Crystal record: Tb3CoPd2Al3 (Imm2)

The starting structure is that of TbPdGe (Imm2), with the Pd on one of its sites replaced by Co, and Ge replaced by Al.

Method
VASP relaxed the atoms and the lattice in PBE, with PBE PAW potentials (Al, Co, Pd, Tb_3), a 520 eV cutoff, Gaussian smearing of 0.1 eV and 6×6×6 k-points along the computed cell's own vectors. The spins are collinear and spin–orbit coupling is left out, so no moment has an orbital part. An atom's moment is the part within a sphere round it, so the atoms' moments needn't add up to the cell's.

Computing times, on virtual CPUs of a shared server
Method | k-points | Work | Runs | Total CPU time
PBE (VASP) | 6×6×6 | 1 cell of 18 atoms, relaxed | 4 | 4.2 h
A total includes any relaxation, mostly from another method's geometry, and further runs for band edges, spin states, other properties or references, whose cells and meshes can differ.

The 4f electrons of Tb are frozen in the core, as in Tb³⁺, so no computed moment includes theirs. By Hund's rules the free ion has 9 μB, from spin and orbit together, and a crystal's field can lower that. The PBE formation energy is against the pure elements, each relaxed by the same method, and has no fitted corrections. In a test on known compounds, such values lay typically 0.05 eV per atom from measured enthalpies, and over 0.18 in one case of ten. It doesn't show whether the crystal is stable against other compounds.

Results
Net spin moment of the 18-atom cell, without the 4f electrons of Tb: PBE gives 0.00 μB
Formation energy: PBE gives −0.671 eV/atom
Volume: PBE gives 19.77 Å³ per atom

In PBE the state given has no atom with a moment of 0.1 μB or more, and no gap or one of under 0.1 eV. Its spins started with sizes of 2.5 μB on Co. The crystal was first relaxed from a start with parallel spins, and one other pattern of signs was then tried at that geometry. That ended with much the same moments as the first. An order that wasn't tried may lie lower. The relaxation kept the symmetry of the atoms and their starting spins. Any distortions of under 0.02 Å were then averaged out.

Structure
The crystal is orthorhombic, Imm2 (No. 44), with a = 4.364 Å, b = 21.254 Å, c = 7.673 Å. These and the sites are of the conventional cell, and the computed one has 18 atoms.

Element | Site | Position | Spin moment in PBE, without the 4f electrons of Tb (μB)
Al | 4d | 0, 0.0649, 0.1773 | 0.00
Al | 4d | 0, 0.2157, 0.8156 | 0.00
Al | 4d | 0, 0.3904, 0.1596 | 0.00
Co | 4d | 0, 0.4182, 0.8389 | 0.00
Pd | 4d | 0, 0.0917, 0.8363 | 0.00
Pd | 4d | 0, 0.2630, 0.1383 | 0.00
Tb | 2a | 0, 0, 0.5287 | 0.00
Tb | 4d | 0, 0.3388, 0.5596 | 0.00
Tb | 2b | 0, 1/2, 0.4598 | 0.00
Tb | 4d | 0, 0.1732, 0.4297 | 0.00